Relaxed structures: MnCoNiSn

One point defect at a time was put into MnCoNiSn: Ni-on-Mn antisite; Sn-on-Co antisite. The perfect cell has 32 atoms. Its lattice was held, and the atoms relaxed.

MnCoNiSn (F-43m), spin-polarized, relaxed in PBE (Quantum ESPRESSO):
{"group": "F-43m", "cell": {"a": 6.04}, "sites": [["Co", "4c", 0.25, 0.25, 0.25], ["Mn", "4a", 0, 0, 0], ["Ni", "4d", 0.25, 0.25, 0.75], ["Sn", "4b", 0, 0, 0.5]]}

A neutral Ni-on-Mn antisite in MnCoNiSn (F-43m), 32-atom cell, spin-polarized, relaxed in PBE (Quantum ESPRESSO):
{"group": "F-43m", "cell": {"a": 12.08}, "sites": [["Co", "16e", 0.124, 0.124, 0.376], ["Co", "16e", 0.1242, 0.1242, 0.8758], ["Mn", "4b", 0, 0, 0.5], ["Mn", "24g", 0, 0.25, 0.75], ["Ni", "4a", 0, 0, 0], ["Ni", "16e", 0.1245, 0.1245, 0.6245], ["Ni", "16e", 0.1261, 0.1261, 0.1261], ["Sn", "4c", 0.25, 0.25, 0.25], ["Sn", "4d", 0.25, 0.25, 0.75], ["Sn", "24f", 0, 0, 0.2478]]}

A neutral Sn-on-Co antisite in MnCoNiSn (F-43m), 32-atom cell, spin-polarized, relaxed in PBE (Quantum ESPRESSO):
{"group": "F-43m", "cell": {"a": 12.08}, "sites": [["Co", "4b", 0, 0, 0.5], ["Co", "24g", 0.0028, 0.25, 0.25], ["Mn", "16e", 0.123, 0.123, 0.623], ["Mn", "16e", 0.1301, 0.1301, 0.1301], ["Ni", "4c", 0.25, 0.25, 0.25], ["Ni", "4d", 0.25, 0.25, 0.75], ["Ni", "24f", 0, 0, 0.247], ["Sn", "4a", 0, 0, 0], ["Sn", "16e", 0.1235, 0.1235, 0.3765], ["Sn", "16e", 0.1339, 0.1339, 0.8661]]}
